Orthorhombic SrCaRu2O6 from first principles

The starting structure is that of SrRuO3 (Cmcm), with 1/2 of the Sr replaced by Ca in one ordered arrangement.

How was it computed?
Structure relaxed by PBEsol in the program VASP. Relaxed separately: the machine-learned potential MACE-MPA-0.

Computing times, on virtual CPUs of a shared server
Method | k-points | One run
PBEsol (VASP) | 5×11×11 | 4.6 min on 16 CPUs
MACE-MPA-0 | n/a | under 1 s on 1 CPU
One run is the wall time to compute the 10-atom cell from scratch, at fixed geometry with those k-points, plus any analysis of its bands, orbitals and charges, which differs between methods.

The density of states is a broadened average over interpolated bands, and can be 20% or more from the value at the Fermi level itself. PBEsol often misses the gap of magnetic compounds like this one. The spins were started parallel, and another order may lie lower. The k-mesh alone can make changes of about 3% in the density of states, so its trend here is hardly resolved. A review of the runs doubts the density of states and spin moment per atom from PBEsol (VASP), as the k-mesh, or the interpolation on it, may be too coarse. A review of the runs doubts the density of states from PBEsol (VASP), as the average over energy may be far from the value at the Fermi level itself, and can even change the other way.

What does the calculation predict?
Property | PBEsol | MACE-MPA-0
Formation energy (eV/atom) | −1.898 | −1.921
Spin moment per atom (μB) | 0.01 | n/a
Volume per atom (Å³) | 11.41 | 12.05
Bulk modulus (GPa) | n/a | 151
Density of states at E_F (states/eV per atom) | 0.68 | n/a

It has no band gap in PBEsol, and the states at the Fermi level are mainly Ru d and O p.

What has been measured?
A sample of this composition has been made, with a cell that fits Pnma (Nguyen et al., 2019).

What is known of its stability?
At 0 K, MACE-MPA-0 finds no imaginary vibration in a supercell of 80 atoms.

Where are the atoms?
data_SrCaRu2O6
_symmetry_space_group_name_H-M 'Amm2'
_symmetry_Int_Tables_number 38
_cell_length_a 7.308
_cell_length_b 3.181
_cell_length_c 9.815
_cell_angle_alpha 90
_cell_angle_beta 90
_cell_angle_gamma 90
loop_
_atom_site_label
_atom_site_fract_x
_atom_site_fract_y
_atom_site_fract_z
O1 0.5 0 0.9292
O2 0 0 0.058
O3 0.3072 0 0.623
O4 0.2084 0 0.3787
Ca1 0.5 0 0.2526
Sr1 0 0 0.7524
Ru1 0.2543 0 0.0022